Relaxed structures: SrCuO2

Biaxial strain was applied to SrCuO2 in the (001) plane. Positive strain is tensile. The atoms and the rest of the lattice relaxed, so that the only stress is the imposed one.

SrCuO2 (P4/mmm), relaxed in LDA (our DFT code):
{"group": "P4/mmm", "cell": {"a": 3.835, "c": 3.385}, "sites": [["Cu", "1d", 0.5, 0.5, 0.5], ["O", "2e", 0, 0.5, 0.5], ["Sr", "1a", 0, 0, 0]]}

SrCuO2 (P4/mmm), -1.6% biaxial strain in the (001) plane, relaxed in r2SCAN (our DFT code):
{"group": "P4/mmm", "cell": {"a": 3.843, "c": 3.48}, "sites": [["Cu", "1d", 0.5, 0.5, 0.5], ["O", "2e", 0, 0.5, 0.5], ["Sr", "1a", 0, 0, 0]]}

SrCuO2 (P4/mmm), -1.6% biaxial strain in the (001) plane, relaxed in PBEsol (VASP):
{"group": "P4/mmm", "cell": {"a": 3.83, "c": 3.466}, "sites": [["Cu", "1d", 0.5, 0.5, 0.5], ["O", "2e", 0, 0.5, 0.5], ["Sr", "1a", 0, 0, 0]]}

SrCuO2 (P4/mmm), -1.6% biaxial strain in the (001) plane, relaxed in LDA (our DFT code):
{"group": "P4/mmm", "cell": {"a": 3.774, "c": 3.418}, "sites": [["Cu", "1d", 0.5, 0.5, 0.5], ["O", "2e", 0, 0.5, 0.5], ["Sr", "1a", 0, 0, 0]]}

SrCuO2 (P4/mmm), -1.6% biaxial strain in the (001) plane, relaxed in optPBE-vdW (VASP):
{"group": "P4/mmm", "cell": {"a": 3.908, "c": 3.504}, "sites": [["Cu", "1d", 0.5, 0.5, 0.5], ["O", "2e", 0, 0.5, 0.5], ["Sr", "1a", 0, 0, 0]]}

SrCuO2 (P4/mmm), -1.6% biaxial strain in the (001) plane, relaxed in HSE06 (our DFT code):
{"group": "P4/mmm", "cell": {"a": 3.854, "c": 3.468}, "sites": [["Cu", "1d", 0.5, 0.5, 0.5], ["O", "2e", 0, 0.5, 0.5], ["Sr", "1a", 0, 0, 0]]}

SrCuO2 (P4/mmm), -0.8% biaxial strain in the (001) plane, relaxed in r2SCAN (our DFT code):
{"group": "P4/mmm", "cell": {"a": 3.874, "c": 3.465}, "sites": [["Cu", "1d", 0.5, 0.5, 0.5], ["O", "2e", 0, 0.5, 0.5], ["Sr", "1a", 0, 0, 0]]}

SrCuO2 (P4/mmm), -0.8% biaxial strain in the (001) plane, relaxed in PBEsol (VASP):
{"group": "P4/mmm", "cell": {"a": 3.861, "c": 3.45}, "sites": [["Cu", "1d", 0.5, 0.5, 0.5], ["O", "2e", 0, 0.5, 0.5], ["Sr", "1a", 0, 0, 0]]}

SrCuO2 (P4/mmm), -0.8% biaxial strain in the (001) plane, relaxed in LDA (our DFT code):
{"group": "P4/mmm", "cell": {"a": 3.805, "c": 3.402}, "sites": [["Cu", "1d", 0.5, 0.5, 0.5], ["O", "2e", 0, 0.5, 0.5], ["Sr", "1a", 0, 0, 0]]}

SrCuO2 (P4/mmm), -0.8% biaxial strain in the (001) plane, relaxed in optPBE-vdW (VASP):
{"group": "P4/mmm", "cell": {"a": 3.939, "c": 3.49}, "sites": [["Cu", "1d", 0.5, 0.5, 0.5], ["O", "2e", 0, 0.5, 0.5], ["Sr", "1a", 0, 0, 0]]}

SrCuO2 (P4/mmm), -0.8% biaxial strain in the (001) plane, relaxed in HSE06 (our DFT code):
{"group": "P4/mmm", "cell": {"a": 3.885, "c": 3.454}, "sites": [["Cu", "1d", 0.5, 0.5, 0.5], ["O", "2e", 0, 0.5, 0.5], ["Sr", "1a", 0, 0, 0]]}

SrCuO2 (P4/mmm), +0.8% biaxial strain in the (001) plane, relaxed in r2SCAN (our DFT code):
{"group": "P4/mmm", "cell": {"a": 3.937, "c": 3.435}, "sites": [["Cu", "1d", 0.5, 0.5, 0.5], ["O", "2e", 0, 0.5, 0.5], ["Sr", "1a", 0, 0, 0]]}

SrCuO2 (P4/mmm), +0.8% biaxial strain in the (001) plane, relaxed in PBEsol (VASP):
{"group": "P4/mmm", "cell": {"a": 3.924, "c": 3.42}, "sites": [["Cu", "1d", 0.5, 0.5, 0.5], ["O", "2e", 0, 0.5, 0.5], ["Sr", "1a", 0, 0, 0]]}

SrCuO2 (P4/mmm), +0.8% biaxial strain in the (001) plane, relaxed in LDA (our DFT code):
{"group": "P4/mmm", "cell": {"a": 3.866, "c": 3.37}, "sites": [["Cu", "1d", 0.5, 0.5, 0.5], ["O", "2e", 0, 0.5, 0.5], ["Sr", "1a", 0, 0, 0]]}

SrCuO2 (P4/mmm), +0.8% biaxial strain in the (001) plane, relaxed in optPBE-vdW (VASP):
{"group": "P4/mmm", "cell": {"a": 4.003, "c": 3.462}, "sites": [["Cu", "1d", 0.5, 0.5, 0.5], ["O", "2e", 0, 0.5, 0.5], ["Sr", "1a", 0, 0, 0]]}

SrCuO2 (P4/mmm), +0.8% biaxial strain in the (001) plane, relaxed in HSE06 (our DFT code):
{"group": "P4/mmm", "cell": {"a": 3.948, "c": 3.427}, "sites": [["Cu", "1d", 0.5, 0.5, 0.5], ["O", "2e", 0, 0.5, 0.5], ["Sr", "1a", 0, 0, 0]]}

SrCuO2 (P4/mmm), +1.6% biaxial strain in the (001) plane, relaxed in r2SCAN (our DFT code):
{"group": "P4/mmm", "cell": {"a": 3.968, "c": 3.422}, "sites": [["Cu", "1d", 0.5, 0.5, 0.5], ["O", "2e", 0, 0.5, 0.5], ["Sr", "1a", 0, 0, 0]]}

SrCuO2 (P4/mmm), +1.6% biaxial strain in the (001) plane, relaxed in PBEsol (VASP):
{"group": "P4/mmm", "cell": {"a": 3.955, "c": 3.406}, "sites": [["Cu", "1d", 0.5, 0.5, 0.5], ["O", "2e", 0, 0.5, 0.5], ["Sr", "1a", 0, 0, 0]]}

SrCuO2 (P4/mmm), +1.6% biaxial strain in the (001) plane, relaxed in LDA (our DFT code):
{"group": "P4/mmm", "cell": {"a": 3.897, "c": 3.354}, "sites": [["Cu", "1d", 0.5, 0.5, 0.5], ["O", "2e", 0, 0.5, 0.5], ["Sr", "1a", 0, 0, 0]]}

SrCuO2 (P4/mmm), +1.6% biaxial strain in the (001) plane, relaxed in optPBE-vdW (VASP):
{"group": "P4/mmm", "cell": {"a": 4.035, "c": 3.449}, "sites": [["Cu", "1d", 0.5, 0.5, 0.5], ["O", "2e", 0, 0.5, 0.5], ["Sr", "1a", 0, 0, 0]]}

SrCuO2 (P4/mmm), +1.6% biaxial strain in the (001) plane, relaxed in HSE06 (our DFT code):
{"group": "P4/mmm", "cell": {"a": 3.979, "c": 3.415}, "sites": [["Cu", "1d", 0.5, 0.5, 0.5], ["O", "2e", 0, 0.5, 0.5], ["Sr", "1a", 0, 0, 0]]}

SrCuO2 (P4/mmm), +1.6% biaxial strain in the (001) plane, other dimensions held, relaxed in r2SCAN (our DFT code):
{"group": "P4/mmm", "cell": {"a": 3.968, "c": 3.45}, "sites": [["Cu", "1d", 0.5, 0.5, 0.5], ["O", "2e", 0, 0.5, 0.5], ["Sr", "1a", 0, 0, 0]]}

SrCuO2 (P4/mmm), +1.6% biaxial strain in the (001) plane, other dimensions held, relaxed in PBEsol (VASP):
{"group": "P4/mmm", "cell": {"a": 3.955, "c": 3.435}, "sites": [["Cu", "1d", 0.5, 0.5, 0.5], ["O", "2e", 0, 0.5, 0.5], ["Sr", "1a", 0, 0, 0]]}

SrCuO2 (P4/mmm), +1.6% biaxial strain in the (001) plane, other dimensions held, relaxed in LDA (our DFT code):
{"group": "P4/mmm", "cell": {"a": 3.897, "c": 3.385}, "sites": [["Cu", "1d", 0.5, 0.5, 0.5], ["O", "2e", 0, 0.5, 0.5], ["Sr", "1a", 0, 0, 0]]}

SrCuO2 (P4/mmm), +1.6% biaxial strain in the (001) plane, other dimensions held, relaxed in optPBE-vdW (VASP):
{"group": "P4/mmm", "cell": {"a": 4.035, "c": 3.475}, "sites": [["Cu", "1d", 0.5, 0.5, 0.5], ["O", "2e", 0, 0.5, 0.5], ["Sr", "1a", 0, 0, 0]]}

SrCuO2 (P4/mmm), +1.6% biaxial strain in the (001) plane, other dimensions held, relaxed in HSE06 (our DFT code):
{"group": "P4/mmm", "cell": {"a": 3.979, "c": 3.44}, "sites": [["Cu", "1d", 0.5, 0.5, 0.5], ["O", "2e", 0, 0.5, 0.5], ["Sr", "1a", 0, 0, 0]]}
